Relaxed structures: LiNbO3

In LiNbO3, one O atom in 24 was replaced by P, S or Se. All runs used one cell of 40 atoms, in which the atoms and the lattice relaxed.

LiNbO3 (R-3), relaxed in SG4 (VASP):
{"group": "R-3", "cell": {"a": 5.193, "c": 14.208}, "sites": [["Li", "6c", 0, 0, 0.1433], ["Nb", "6c", 0, 0, 0.3553], ["O", "18f", 0.0167, 0.6376, 0.9223]]}

P substituting for O in LiNbO3 (R-3), 1 in 24, spin-polarized, relaxed in r2SCAN (our DFT code):
40
Lattice="0.1831 -5.522 -4.3733 5.5491 3.5291 -5.543 5.1229 -3.4922 5.0997" pbc="T T T"
Li 5.717 -1.877 -8.164
O 6.126 -1.095 -6.365
O 6.506 -3.909 -5.892
O 3.837 -2.719 -5.932
Nb 5.454 0.532 -5.595
Nb 8.271 -3.943 -5.138
Nb 2.85 -4.005 -5.046
Nb 5.653 -2.414 -4.763
O 7.205 0.703 -4.371
O 4.638 1.978 -4.357
O 7.387 -2.388 -4.036
O 4.924 -0.803 -4.005
O 9.947 -3.753 -3.86
O 7.726 -5.247 -3.586
O 2.039 -2.576 -3.645
O 2.057 -5.45 -3.447
Li 8.271 -0.742 -3.422
P 4.698 -4.045 -3.27
Li 2.959 -0.82 -3.234
Li 5.393 -0.087 -2.107
Li 5.232 -6.172 -1.905
Li 7.86 -4.561 -1.73
Li 2.604 -4.65 -1.551
O 8.632 -0.073 -1.553
O 3.272 -0.153 -1.345
O 8.822 -2.905 -1.175
O 6.237 -1.63 -1.091
O 3.59 -2.981 -0.954
O 0.891 -1.727 -1.031
O 6.044 -4.631 -0.688
O 6.147 -7.353 -0.548
O 3.716 -6.175 -0.549
Nb 5.295 -2.959 -0.136
Nb 7.987 -1.42 0.067
Nb 2.583 -1.514 0.228
Nb 5.406 -5.94 0.852
O 7.054 -2.662 1.112
O 4.295 -1.647 1.073
O 4.71 -4.292 1.495
Li 5.069 -3.598 3.333

P substituting for O in LiNbO3 (R-3), 1 in 24, spin-polarized, relaxed in PBEsol (our DFT code):
40
Lattice="0.1516 -5.5144 -4.3682 5.494 3.5032 -5.4723 5.1382 -3.4645 5.1022" pbc="T T T"
Li 5.643 -1.895 -8.086
O 6.085 -1.106 -6.3
O 3.806 -2.722 -5.868
O 6.43 -3.916 -5.823
Nb 5.416 0.508 -5.52
Nb 2.797 -4.006 -4.983
Nb 8.185 -3.932 -5.044
Nb 5.565 -2.437 -4.704
O 7.151 0.683 -4.301
O 4.591 1.963 -4.295
O 7.319 -2.403 -3.974
O 4.87 -0.799 -3.95
O 9.864 -3.758 -3.779
O 1.979 -2.578 -3.627
O 7.648 -5.241 -3.518
O 2.043 -5.433 -3.44
Li 8.194 -0.759 -3.337
P 4.623 -4.01 -3.171
Li 2.911 -0.832 -3.201
Li 5.339 -0.08 -2.06
Li 5.234 -6.161 -1.908
Li 7.838 -4.533 -1.683
Li 2.586 -4.656 -1.517
O 8.588 -0.077 -1.48
O 3.274 -0.143 -1.32
O 8.805 -2.888 -1.12
O 6.236 -1.612 -1.073
O 3.592 -2.96 -0.971
O 0.906 -1.712 -1.026
O 6.024 -4.615 -0.686
O 6.134 -7.331 -0.533
O 3.712 -6.16 -0.54
Nb 5.302 -2.939 -0.118
Nb 7.973 -1.406 0.099
Nb 2.585 -1.515 0.213
Nb 5.364 -5.917 0.847
O 7.014 -2.66 1.127
O 4.291 -1.628 1.071
O 4.685 -4.269 1.497
Li 5.072 -3.575 3.337

P substituting for O in LiNbO3 (R-3), 1 in 24, spin-polarized, relaxed in r2SCAN+rVV10 (our DFT code):
40
Lattice="0.1751 -5.5345 -4.3442 5.5178 3.4995 -5.4497 5.1126 -3.4654 5.0308" pbc="T T T"
Li 5.681 -1.933 -8.048
O 6.109 -1.108 -6.289
O 3.817 -2.724 -5.882
O 6.469 -3.911 -5.848
Nb 5.422 0.514 -5.523
Nb 8.226 -3.956 -5.082
Nb 2.833 -4.022 -5.004
Nb 5.618 -2.427 -4.701
O 7.161 0.672 -4.284
O 4.61 1.946 -4.271
O 7.351 -2.413 -3.968
O 4.879 -0.823 -3.945
O 9.892 -3.784 -3.79
O 2.03 -2.609 -3.591
O 7.661 -5.264 -3.541
O 2.037 -5.464 -3.418
Li 8.229 -0.775 -3.355
P 4.672 -4.07 -3.226
Li 2.939 -0.853 -3.185
Li 5.359 -0.072 -2.089
Li 5.242 -6.171 -1.917
Li 7.841 -4.553 -1.714
Li 2.58 -4.643 -1.553
O 8.606 -0.073 -1.521
O 3.279 -0.152 -1.329
O 8.783 -2.891 -1.173
O 6.217 -1.622 -1.094
O 3.568 -2.977 -0.964
O 0.894 -1.712 -1.042
O 6.047 -4.629 -0.691
O 6.121 -7.346 -0.566
O 3.71 -6.155 -0.571
Nb 5.278 -2.964 -0.154
Nb 7.95 -1.416 0.081
Nb 2.577 -1.514 0.23
Nb 5.386 -5.938 0.839
O 7.016 -2.668 1.114
O 4.288 -1.655 1.068
O 4.678 -4.292 1.466
Li 5.056 -3.558 3.271

P substituting for O in LiNbO3 (R-3), 1 in 24, spin-polarized, relaxed in HSE06 (our DFT code):
40
Lattice="0.1967 -5.4673 -4.3807 5.555 3.5432 -5.6311 5.1073 -3.5096 5.1573" pbc="T T T"
Li 5.732 -1.791 -8.262
O 6.107 -1.071 -6.422
O 3.848 -2.703 -5.952
O 6.519 -3.879 -5.915
Nb 5.462 0.554 -5.643
Nb 8.281 -3.901 -5.17
Nb 2.855 -3.959 -5.059
Nb 5.664 -2.384 -4.824
O 7.217 0.741 -4.455
O 4.643 2.005 -4.441
O 7.389 -2.343 -4.102
O 4.958 -0.772 -4.058
O 9.958 -3.688 -3.924
O 2.042 -2.518 -3.693
O 7.765 -5.193 -3.622
O 2.083 -5.391 -3.462
Li 8.273 -0.696 -3.49
P 4.712 -3.988 -3.297
Li 2.967 -0.773 -3.278
Li 5.42 -0.112 -2.125
Li 5.198 -6.138 -1.881
Li 7.839 -4.531 -1.748
O 8.608 -0.078 -1.582
Li 2.631 -4.631 -1.538
O 3.238 -0.156 -1.355
O 8.821 -2.907 -1.166
O 6.226 -1.637 -1.082
O 0.883 -1.738 -1.006
O 3.597 -2.968 -0.931
O 6.007 -4.608 -0.677
O 6.147 -7.322 -0.513
O 3.708 -6.164 -0.512
Nb 5.286 -2.939 -0.107
Nb 7.984 -1.42 0.041
Nb 2.578 -1.506 0.219
Nb 5.405 -5.908 0.86
O 7.059 -2.637 1.099
O 4.282 -1.626 1.069
O 4.729 -4.266 1.521
Li 5.06 -3.632 3.393

S substituting for O in LiNbO3 (R-3), 1 in 24, relaxed in PBEsol (our DFT code):
40
Lattice="0.0379 -5.96 -4.7149 5.3117 3.1022 -4.9108 5.2035 -3.0838 4.8046" pbc="T T T"
Li 5.336 -2.845 -7.695
O 6.271 -4.181 -5.961
O 5.944 -1.437 -6.038
O 3.706 -3.106 -5.877
Nb 5.27 0.138 -5.193
Nb 2.638 -4.45 -5.117
Nb 7.956 -4.427 -5.129
Nb 5.389 -2.842 -4.604
O 7.07 -3.034 -3.783
O 4.662 -1.293 -3.776
O 6.88 0.241 -3.812
O 4.383 1.412 -3.796
O 1.887 -5.896 -3.693
O 7.315 -5.839 -3.675
O 9.535 -4.29 -3.718
O 1.745 -3.149 -3.672
S 4.405 -4.506 -3.363
Li 7.957 -1.383 -2.86
Li 2.715 -1.481 -2.766
Li 5.566 -6.439 -2.686
Li 7.853 -4.472 -2.051
Li 5.265 0.04 -2.111
Li 2.456 -4.47 -1.926
O 8.759 -2.775 -1.175
O 3.26 -0.083 -1.168
O 8.534 -0.065 -1.226
O 6.109 -7.332 -1.059
O 3.515 -2.787 -1.079
O 1 -1.641 -1.111
O 6.243 -1.616 -1.119
O 3.665 -6.167 -0.997
O 5.994 -4.566 -0.972
Nb 5.232 -2.988 -0.297
Nb 7.867 -1.484 0.221
Nb 2.6 -1.502 0.307
Nb 5.232 -6.008 0.382
O 6.824 -2.775 1.106
O 4.296 -1.744 1.122
O 4.565 -4.424 1.166
Li 5.162 -3.163 2.782

S substituting for O in LiNbO3 (R-3), 1 in 24, relaxed in r2SCAN+rVV10 (our DFT code):
40
Lattice="0.0413 -5.9711 -4.6964 5.3115 3.0946 -4.8783 5.2028 -3.08 4.7699" pbc="T T T"
Li 5.337 -2.869 -7.639
O 5.952 -1.444 -6.01
O 6.277 -4.192 -5.947
O 3.704 -3.108 -5.866
Nb 5.267 0.132 -5.177
Nb 2.647 -4.462 -5.115
Nb 7.961 -4.44 -5.119
Nb 5.395 -2.849 -4.574
O 7.074 -3.043 -3.756
O 4.649 -1.308 -3.752
O 6.881 0.222 -3.782
O 4.385 1.402 -3.762
O 1.882 -5.913 -3.677
O 7.31 -5.861 -3.655
O 9.542 -4.311 -3.698
O 1.754 -3.161 -3.643
S 4.415 -4.535 -3.357
Li 7.957 -1.397 -2.841
Li 5.573 -6.456 -2.689
Li 2.727 -1.488 -2.747
Li 5.271 0.04 -2.107
Li 7.847 -4.478 -2.049
Li 2.446 -4.452 -1.947
O 8.754 -2.783 -1.184
O 3.268 -0.083 -1.172
O 8.542 -0.066 -1.226
O 6.11 -7.34 -1.069
O 3.508 -2.791 -1.081
O 0.992 -1.633 -1.11
O 6.233 -1.61 -1.125
O 3.661 -6.165 -0.999
O 6.017 -4.567 -0.967
Nb 5.231 -2.994 -0.315
Nb 7.866 -1.489 0.228
Nb 2.599 -1.506 0.318
Nb 5.24 -6.016 0.387
O 6.824 -2.783 1.104
O 4.299 -1.751 1.122
O 4.557 -4.434 1.156
Li 5.157 -3.149 2.748

Se substituting for O in LiNbO3 (R-3), 1 in 24, relaxed in r2SCAN (our DFT code):
40
Lattice="0.108 -5.8712 -4.6646 5.4261 3.2305 -5.1537 5.2162 -3.2312 4.9196" pbc="T T T"
Li 5.451 -2.549 -7.916
O 6.029 -1.386 -6.213
O 6.499 -4.108 -6.052
O 3.867 -3.167 -5.938
Nb 5.284 0.176 -5.38
Nb 8.207 -4.29 -5.224
Nb 2.724 -4.403 -5.145
Nb 5.549 -2.81 -4.741
O 6.959 0.319 -3.993
O 4.437 1.52 -3.995
O 9.812 -4.138 -3.875
O 7.254 -2.908 -3.899
O 4.782 -1.242 -3.924
O 7.579 -5.671 -3.708
O 1.879 -3.016 -3.704
O 1.921 -5.818 -3.643
Se 4.618 -4.529 -3.318
Li 8.17 -1.224 -3.108
Li 5.846 -6.667 -2.709
Li 3.109 -1.69 -2.73
Li 5.612 0.102 -2.341
Li 7.616 -4.172 -2.203
Li 2.495 -4.58 -1.833
O 8.637 -0.07 -1.361
O 8.783 -2.84 -1.213
O 6.238 -1.595 -1.169
O 3.132 -0.172 -1.222
O 6.207 -7.334 -0.956
O 3.508 -2.827 -1.041
O 0.885 -1.723 -1.04
O 3.73 -6.135 -0.859
O 6.098 -4.496 -0.844
Nb 5.25 -2.917 -0.255
Nb 7.954 -1.436 0.141
Nb 2.516 -1.542 0.323
Nb 5.387 -5.965 0.485
O 6.791 -2.525 1.138
O 4.222 -1.751 1.132
O 4.658 -4.408 1.273
Li 5.21 -3.363 2.942

Se substituting for O in LiNbO3 (R-3), 1 in 24, relaxed in PBEsol (our DFT code):
40
Lattice="0.0997 -5.8699 -4.6664 5.3956 3.2028 -5.1127 5.1987 -3.2016 4.894" pbc="T T T"
Li 5.412 -2.584 -7.869
O 5.997 -1.393 -6.183
O 6.452 -4.107 -6.035
O 3.848 -3.166 -5.92
Nb 5.264 0.161 -5.337
Nb 8.155 -4.294 -5.197
Nb 2.702 -4.401 -5.122
Nb 5.506 -2.819 -4.727
O 6.918 0.301 -3.96
O 4.417 1.493 -3.961
O 9.749 -4.149 -3.851
O 7.215 -2.924 -3.882
O 4.749 -1.252 -3.9
O 7.521 -5.673 -3.706
O 1.861 -3.029 -3.697
O 1.909 -5.809 -3.644
Se 4.582 -4.533 -3.297
Li 8.117 -1.246 -3.081
Li 5.832 -6.656 -2.729
Li 3.084 -1.692 -2.73
Li 5.577 0.107 -2.315
Li 7.588 -4.171 -2.202
Li 2.479 -4.557 -1.824
O 8.597 -0.067 -1.344
O 8.747 -2.821 -1.211
O 6.224 -1.586 -1.168
O 3.128 -0.165 -1.21
O 3.494 -2.817 -1.051
O 6.172 -7.309 -0.97
O 0.896 -1.708 -1.045
O 3.716 -6.111 -0.881
O 6.07 -4.49 -0.864
Nb 5.23 -2.91 -0.255
Nb 7.92 -1.434 0.134
Nb 2.511 -1.53 0.309
Nb 5.351 -5.951 0.456
O 6.76 -2.532 1.132
O 4.212 -1.74 1.126
O 4.635 -4.388 1.251
Li 5.19 -3.336 2.913
